Relaxed structures: WMoC

In WMoC, every W atom was replaced by V or Cr. Each began in the structure of WMoC, and the atoms and the lattice relaxed within its symmetry.

CrMoC (I-4m2), held on the lattice of WMoC, relaxed in PBEsol (VASP):
{"group": "I-4m2", "cell": {"a": 4.273, "c": 7.99}, "sites": [["C", "2b", 0, 0, 0.5], ["C", "2c", 0, 0.5, 0.25], ["Cr", "4e", 0, 0, 0.2563], ["Mo", "4f", 0, 0.5, 0.5002]]}
